Relaxed structures: Zn4Se3Te

One point defect at a time was put into Zn4Se3Te: Se vacancy (site 1 of 2); Te vacancy; H interstitial. The perfect cell has 32 atoms. Its lattice was held, and the atoms relaxed.

Zn4Se3Te (Pmm2), relaxed in r2SCAN+rVV10+SOC (our DFT code):
{"group": "Pmm2", "cell": {"a": 4.114, "b": 8.213, "c": 5.609}, "sites": [["Se", "1a", 0, 0, 0.743], ["Se", "2h", 0.5, 0.2464, 0.2642], ["Te", "1b", 0, 0.5, 0.7079], ["Zn", "1c", 0.5, 0, 0.9986], ["Zn", "1d", 0.5, 0.5, 0.0113], ["Zn", "2g", 0, 0.2468, 0.0054]]}

Zn4Se3Te (Pmm2), relaxed in LDA (CP2K):
{"group": "Pmm2", "cell": {"a": 4.047, "b": 8.08, "c": 5.522}, "sites": [["Se", "1a", 0, 0, 0.7362], ["Se", "2h", 0.5, 0.2466, 0.2707], ["Te", "1b", 0, 0.5, 0.7017], ["Zn", "1c", 0.5, 0, 0.9986], ["Zn", "1d", 0.5, 0.5, 0.0113], ["Zn", "2g", 0, 0.2466, 0.0054]]}

A neutral Se vacancy (site 1 of 2) in Zn4Se3Te (Pmm2), 32-atom cell, relaxed in r2SCAN+D3(BJ) (our DFT code):
31
Lattice="0 8.2081 -5.5933 0 -8.2081 -5.5933 -8.2244 0 -5.5933" pbc="T T T"
Se -8.205 -0.02 -15.329
Se -6.168 -2.02 -12.689
Se -6.168 2.184 -12.623
Zn -6.168 -4.145 -11.3
Zn -4.08 -2.028 -11.26
Zn -6.168 4.374 -11.259
Zn -8.188 -6.213 -11.197
Zn -6.168 0.04 -11.225
Zn -2.028 -0.019 -11.159
Zn -8.21 2.054 -11.187
Zn -4.126 2.054 -11.187
Zn -8.023 6.173 -11.239
Se -8.212 -0.018 -9.779
Se -4.125 -0.018 -9.779
Te -8.199 -4.089 -9.573
Te -4.138 -4.089 -9.573
Te -8.211 4.114 -9.519
Te -4.125 4.114 -9.519
Se -2.192 -2.027 -7.052
Se -6.168 1.87 -7.068
Se -1.92 6.181 -7.052
Se -2.048 -6.176 -7.028
Se -2.064 2.033 -7.028
Zn -0.032 -2.028 -5.667
Zn -2.078 -4.082 -5.621
Zn -4.313 -2.035 -5.646
Zn -6.168 -0.242 -5.645
Zn -2.085 -0.019 -5.566
Zn -4.149 1.995 -5.604
Zn -2.034 4.126 -5.621
Se -4.131 -0.02 -4.142

A neutral Se vacancy (site 1 of 2) in Zn4Se3Te (Pmm2), 32-atom cell, relaxed in rVV10 (our DFT code):
31
Lattice="0 8.3751 -5.5492 0 -8.3751 -5.5492 -8.3899 0 -5.5492" pbc="T T T"
Se -8.371 -0.024 -15.163
Se -6.292 -2.058 -12.62
Se -6.292 2.214 -12.581
Zn -6.292 -4.225 -11.185
Zn -6.292 4.469 -11.22
Zn -8.177 6.3 -11.193
Zn -8.347 -6.343 -11.105
Zn -4.166 -2.065 -11.142
Zn -6.292 0.038 -11.107
Zn -2.069 -0.021 -11.065
Zn -8.373 2.089 -11.098
Zn -4.212 2.089 -11.098
Se -8.381 -0.014 -9.629
Se -4.204 -0.014 -9.629
Te -8.37 -4.177 -9.44
Te -4.215 -4.177 -9.44
Te -8.372 4.198 -9.415
Te -4.213 4.198 -9.415
Se -2.228 -2.062 -7.052
Se -6.292 1.911 -7.069
Se -1.967 6.313 -7.052
Se -2.087 -6.301 -7.022
Se -2.108 2.074 -7.022
Zn -2.117 -4.16 -5.58
Zn -4.408 -2.075 -5.644
Zn -0.029 -2.065 -5.593
Zn -6.292 -0.256 -5.646
Zn -4.238 2.032 -5.556
Zn -2.078 4.215 -5.58
Zn -2.126 -0.021 -5.516
Se -4.214 -0.024 -4.064

A neutral Se vacancy (site 1 of 2) in Zn4Se3Te (Pmm2), 32-atom cell, relaxed in r2SCAN+rVV10+SOC (our DFT code):
31
Lattice="0 8.2132 -5.6085 0 -8.2132 -5.6085 -8.2285 0 -5.6085" pbc="T T T"
Se -8.21 -0.02 -15.371
Se -6.171 -2.021 -12.723
Se -6.171 2.185 -12.655
Zn -6.171 -4.149 -11.332
Zn -4.083 -2.03 -11.291
Zn -6.171 0.04 -11.256
Zn -6.171 4.377 -11.289
Zn -8.027 6.176 -11.269
Zn -8.192 -6.217 -11.228
Zn -2.028 -0.02 -11.19
Zn -8.215 2.055 -11.217
Zn -4.128 2.055 -11.217
Se -8.216 -0.018 -9.807
Se -4.126 -0.018 -9.807
Te -8.203 -4.092 -9.601
Te -4.139 -4.092 -9.601
Te -8.216 4.116 -9.545
Te -4.127 4.116 -9.545
Se -2.193 -2.029 -7.069
Se -6.171 1.873 -7.087
Se -1.921 6.184 -7.069
Se -2.05 -6.179 -7.046
Se -2.065 2.034 -7.046
Zn -4.316 -2.037 -5.661
Zn -0.032 -2.03 -5.683
Zn -6.171 -0.239 -5.656
Zn -2.079 -4.085 -5.637
Zn -2.086 -0.02 -5.581
Zn -4.15 1.996 -5.62
Zn -2.035 4.128 -5.637
Se -4.133 -0.02 -4.154

A neutral Se vacancy (site 1 of 2) in Zn4Se3Te (Pmm2), 32-atom cell, relaxed in LDA (CP2K):
31
Lattice="0 8.0796 -5.5224 0 -8.0796 -5.5224 -8.0935 0 -5.5224" pbc="T T T"
Se -8.078 -0.019 -15.1
Se -6.07 -1.991 -12.557
Se -6.07 2.164 -12.497
Zn -6.07 -4.088 -11.156
Zn -8.061 -6.117 -11.059
Zn -4.009 -1.997 -11.116
Zn -6.07 0.043 -11.08
Zn -6.07 4.308 -11.122
Zn -7.892 6.076 -11.096
Zn -1.995 -0.018 -11.024
Zn -8.082 2.021 -11.047
Zn -4.058 2.021 -11.047
Se -8.085 -0.016 -9.623
Se -4.055 -0.016 -9.623
Te -8.072 -4.029 -9.421
Te -4.068 -4.029 -9.421
Te -8.08 4.046 -9.364
Te -4.061 4.046 -9.364
Se -2.016 -6.076 -6.979
Se -2.168 -1.999 -6.998
Se -6.07 1.834 -7.014
Se -2.031 2.004 -6.979
Se -1.878 6.081 -6.998
Zn -2.048 -4.019 -5.552
Zn -4.248 -2.004 -5.573
Zn -0.037 -1.997 -5.594
Zn -6.07 -0.228 -5.562
Zn -1.999 4.06 -5.552
Zn -2.052 -0.018 -5.502
Zn -4.079 1.963 -5.536
Se -4.062 -0.019 -4.055

A neutral Te vacancy in Zn4Se3Te (Pmm2), 32-atom cell, relaxed in r2SCAN+D3(BJ) (our DFT code):
{"group": "Fmm2", "cell": {"a": 16.416, "b": 16.449, "c": 11.187}, "sites": [["Se", "8b", 0.25, 0.25, 0.3756], ["Se", "8d", 0.2395, 0, 0.3772], ["Se", "16e", 0.1243, 0.1231, 0.6231], ["Se", "16e", 0.1272, 0.1259, 0.1136], ["Te", "4a", 0, 0, 0.9017], ["Te", "8c", 0, 0.2325, 0.3931], ["Zn", "8c", 0, 0.1002, 0.2438], ["Zn", "8c", 0, 0.1298, 0.7535], ["Zn", "8d", 0.1195, 0, 0.2397], ["Zn", "8d", 0.1289, 0, 0.7547], ["Zn", "16e", 0.1252, 0.2481, 0.2458], ["Zn", "16e", 0.249, 0.1246, 0.2483]]}

A neutral Te vacancy in Zn4Se3Te (Pmm2), 32-atom cell, relaxed in rVV10 (our DFT code):
{"group": "Fmm2", "cell": {"a": 16.75, "b": 16.78, "c": 11.098}, "sites": [["Se", "8b", 0.25, 0.25, 0.3807], ["Se", "8d", 0.2404, 0, 0.3827], ["Se", "16e", 0.1249, 0.1234, 0.6164], ["Se", "16e", 0.1273, 0.1257, 0.1107], ["Te", "4a", 0, 0, 0.9026], ["Te", "8c", 0, 0.2337, 0.3975], ["Zn", "8c", 0, 0.0992, 0.2505], ["Zn", "8c", 0, 0.1294, 0.7493], ["Zn", "8d", 0.1199, 0, 0.2432], ["Zn", "8d", 0.129, 0, 0.7514], ["Zn", "16e", 0.1251, 0.2481, 0.2461], ["Zn", "16e", 0.2493, 0.1246, 0.2486]]}

A neutral Te vacancy in Zn4Se3Te (Pmm2), 32-atom cell, relaxed in r2SCAN+rVV10+SOC (our DFT code):
{"group": "Fmm2", "cell": {"a": 16.426, "b": 16.457, "c": 11.217}, "sites": [["Se", "8b", 0.25, 0.25, 0.3755], ["Se", "8d", 0.2395, 0, 0.3771], ["Se", "16e", 0.1244, 0.1231, 0.6233], ["Se", "16e", 0.1272, 0.126, 0.1137], ["Te", "4a", 0, 0, 0.9017], ["Te", "8c", 0, 0.2325, 0.393], ["Zn", "8c", 0, 0.1003, 0.2435], ["Zn", "8c", 0, 0.1298, 0.7535], ["Zn", "8d", 0.1196, 0, 0.2395], ["Zn", "8d", 0.1289, 0, 0.7548], ["Zn", "16e", 0.1252, 0.2481, 0.2459], ["Zn", "16e", 0.249, 0.1246, 0.2484]]}

A neutral Te vacancy in Zn4Se3Te (Pmm2), 32-atom cell, relaxed in LDA (CP2K):
{"group": "Fmm2", "cell": {"a": 16.159, "b": 16.187, "c": 11.045}, "sites": [["Se", "8b", 0.25, 0.25, 0.3795], ["Se", "8d", 0.2385, 0, 0.3806], ["Se", "16e", 0.1245, 0.1231, 0.6205], ["Se", "16e", 0.1273, 0.1265, 0.1102], ["Te", "4a", 0, 0, 0.9043], ["Te", "8c", 0, 0.2315, 0.3959], ["Zn", "8c", 0, 0.1007, 0.2423], ["Zn", "8c", 0, 0.1302, 0.7535], ["Zn", "8d", 0.119, 0, 0.2394], ["Zn", "8d", 0.1297, 0, 0.7551], ["Zn", "16e", 0.1256, 0.2483, 0.2462], ["Zn", "16e", 0.2487, 0.1246, 0.2489]]}

A neutral H interstitial in Zn4Se3Te (Pmm2), 32-atom cell, relaxed in r2SCAN+D3(BJ) (our DFT code):
33
Lattice="0 8.2081 -5.5933 0 -8.2081 -5.5933 -8.2244 0 -5.5933" pbc="T T T"
Se -6.192 -2.006 -12.734
Se -6.144 2.028 -12.714
Zn -6.201 -4.075 -11.329
Zn -4.14 -1.982 -11.327
Zn -2.056 0.052 -11.28
Zn -4.09 2.045 -11.292
Zn -6.135 4.133 -11.325
Zn -8.196 6.226 -11.327
Zn -8.203 -2.026 -11.247
Zn -6.135 -0.012 -11.233
Zn -8.026 2.003 -11.128
Se -4.083 0.016 -9.821
Se -0.028 0.017 -9.822
Se -8.158 -0.022 -9.729
Te -4.14 -4.067 -9.619
Te -8.196 4.143 -9.616
Te -4.109 4.095 -9.598
H -2.046 1.577 -8.182
Se -2.057 -6.134 -7.154
Se -2.056 6.259 -7.167
Se -6.143 -2.008 -7.141
Se -2.056 -1.973 -7.061
Se -6.193 2.027 -7.125
Se -2.053 2.042 -6.78
Zn -0.022 -6.163 -5.702
Zn -2.056 -4.085 -5.703
Zn -4.132 -2.026 -5.653
Zn -6.201 -0.012 -5.643
Zn -2.055 4.406 -5.571
Zn -4.31 2.003 -5.541
Zn -2.055 -0.13 -5.384
Se -4.178 -0.02 -4.139
Te -0.001 -4.114 -4.006

A neutral H interstitial in Zn4Se3Te (Pmm2), 32-atom cell, relaxed in rVV10 (our DFT code):
33
Lattice="0 8.3751 -5.5492 0 -8.3751 -5.5492 -8.3899 0 -5.5492" pbc="T T T"
Se -6.329 -2.033 -12.693
Se -6.28 2.067 -12.671
Zn -6.338 -4.154 -11.265
Zn -6.246 4.22 -11.261
Zn -8.381 -2.059 -11.153
Zn -4.252 -2.011 -11.239
Zn -2.098 0.06 -11.192
Zn -4.179 2.085 -11.205
Zn -8.332 6.364 -11.239
Zn -6.274 -0.002 -11.134
Zn -8.217 2.035 -11.052
Se -4.172 0.016 -9.689
Se -0.021 0.017 -9.691
Se -8.335 -0.021 -9.59
Te -4.248 -4.17 -9.493
Te -8.335 4.209 -9.489
Te -4.192 4.18 -9.481
H -2.08 1.371 -8.132
Se -2.098 -6.253 -7.152
Se -6.255 -2.036 -7.144
Se -2.097 -1.997 -7.062
Se -6.306 2.067 -7.126
Se -2.097 6.385 -7.144
Se -2.095 2.105 -6.819
Zn -0.016 -6.29 -5.658
Zn -2.097 -4.159 -5.663
Zn -4.203 -2.06 -5.604
Zn -6.31 -0.003 -5.589
Zn -4.369 2.033 -5.508
Zn -2.096 4.609 -5.398
Zn -2.097 -0.091 -5.35
Se -4.25 -0.021 -4.043
Te 0 -4.195 -3.934

A neutral H interstitial in Zn4Se3Te (Pmm2), 32-atom cell, relaxed in r2SCAN+rVV10+SOC (our DFT code):
33
Lattice="0 8.2132 -5.6085 0 -8.2132 -5.6085 -8.2285 0 -5.6085" pbc="T T T"
Se -6.195 -2.007 -12.768
Se -6.147 2.028 -12.749
Zn -6.203 -4.078 -11.36
Zn -4.14 -1.983 -11.358
Zn -6.138 4.136 -11.359
Zn -8.201 6.23 -11.358
Zn -8.206 -2.028 -11.277
Zn -6.138 -0.013 -11.265
Zn -2.057 0.052 -11.312
Zn -4.092 2.046 -11.325
Zn -8.027 2.005 -11.156
Se -4.084 0.016 -9.85
Se -0.029 0.016 -9.851
Se -8.16 -0.023 -9.757
Te -4.141 -4.066 -9.645
Te -8.2 4.147 -9.644
Te -4.111 4.096 -9.626
H -2.053 1.592 -8.201
Se -2.057 -6.139 -7.175
Se -6.147 -2.008 -7.16
Se -2.056 6.264 -7.187
Se -2.057 -1.974 -7.079
Se -6.195 2.028 -7.142
Se -2.056 2.043 -6.791
Zn -0.021 -6.167 -5.717
Zn -2.056 -4.089 -5.721
Zn -4.135 -2.029 -5.668
Zn -6.204 -0.013 -5.657
Zn -2.056 4.408 -5.591
Zn -4.315 2.005 -5.549
Zn -2.056 -0.134 -5.398
Se -4.181 -0.023 -4.15
Te -0.002 -4.117 -4.019
